Relaxed structures: LiCl

One point defect at a time was put into strained LiCl: Cl vacancy; Cl interstitial. The perfect cell has 54 atoms. Its lattice was held, and the atoms relaxed.

A neutral Cl vacancy in LiCl (Immm), under +1.5% of biaxial strain in the (110) plane, 54-atom cell, spin-polarized, relaxed in PBEsol (our DFT code):
{"group": "Immm", "cell": {"a": 10.663, "b": 10.897, "c": 15.41}, "sites": [["Cl", "4e", 0.1683, 0.5, 0.5], ["Cl", "4g", 0, 0.3327, 0], ["Cl", "4i", 0, 0, 0.3334], ["Cl", "8l", 0, 0.3335, 0.3335], ["Cl", "8m", 0.1667, 0.5, 0.1667], ["Cl", "8n", 0.1669, 0.1668, 0.5], ["Cl", "16o", 0.1661, 0.1662, 0.1662], ["Li", "2c", 0, 0, 0.5], ["Li", "4f", 0.1669, 0.5, 0], ["Li", "4h", 0, 0.3332, 0.5], ["Li", "4i", 0, 0, 0.1661], ["Li", "8l", 0, 0.3332, 0.1665], ["Li", "8m", 0.1672, 0.5, 0.3334], ["Li", "8n", 0.1654, 0.1657, 0], ["Li", "16o", 0.1666, 0.1667, 0.3336]]}

A neutral Cl vacancy in LiCl (Immm), under +1.5% of biaxial strain in the (110) plane, 54-atom cell, spin-polarized, relaxed in WC (SIESTA):
{"group": "Immm", "cell": {"a": 10.776, "b": 10.897, "c": 15.41}, "sites": [["Cl", "4e", 0.1678, 0, 0], ["Cl", "4h", 0, 0.1675, 0.5], ["Cl", "4j", 0, 0.5, 0.1668], ["Cl", "8l", 0, 0.1666, 0.1667], ["Cl", "8m", 0.1666, 0, 0.3333], ["Cl", "8n", 0.1671, 0.333, 0], ["Cl", "16o", 0.1663, 0.3338, 0.3337], ["Li", "2d", 0, 0.5, 0], ["Li", "4f", 0.1672, 0, 0.5], ["Li", "4g", 0, 0.1672, 0], ["Li", "4j", 0, 0.5, 0.3358], ["Li", "8l", 0, 0.1668, 0.3334], ["Li", "8m", 0.1668, 0, 0.1666], ["Li", "8n", 0.1635, 0.3363, 0.5], ["Li", "16o", 0.1664, 0.3335, 0.1664]]}

A neutral Cl interstitial in LiCl (Immm), under +1.5% of biaxial strain in the (110) plane, 54-atom cell, relaxed in PBEsol (our DFT code):
{"group": "Imm2", "cell": {"a": 10.663, "b": 10.897, "c": 15.41}, "sites": [["Cl", "2a", 0, 0, 0.1709], ["Cl", "2a", 0, 0, 0.5002], ["Cl", "2a", 0, 0, 0.8345], ["Cl", "2b", 0, 0.5, 0.84], ["Cl", "4c", 0.1601, 0.5, 0.3354], ["Cl", "4c", 0.1715, 0.5, 0.6658], ["Cl", "4c", 0.173, 0.5, 0.0073], ["Cl", "4d", 0, 0.2632, 0.8346], ["Cl", "4d", 0, 0.3329, 0.1681], ["Cl", "4d", 0, 0.3329, 0.5032], ["Cl", "8e", 0.1637, 0.1706, 0.3354], ["Cl", "8e", 0.1693, 0.1643, 0.0035], ["Cl", "8e", 0.1695, 0.1648, 0.667], ["Li", "2a", 0, 0, 0.0019], ["Li", "2a", 0, 0, 0.3365], ["Li", "2a", 0, 0, 0.6682], ["Li", "4c", 0.1651, 0.5, 0.164], ["Li", "4c", 0.1652, 0.5, 0.5058], ["Li", "4c", 0.2077, 0.5, 0.8238], ["Li", "4d", 0, 0.3292, 0.6737], ["Li", "4d", 0, 0.3326, 0.3349], ["Li", "4d", 0, 0.3362, 0.9938], ["Li", "8e", 0.1648, 0.1693, 0.1637], ["Li", "8e", 0.167, 0.1668, 0.5057], ["Li", "8e", 0.1835, 0.1548, 0.8355]]}
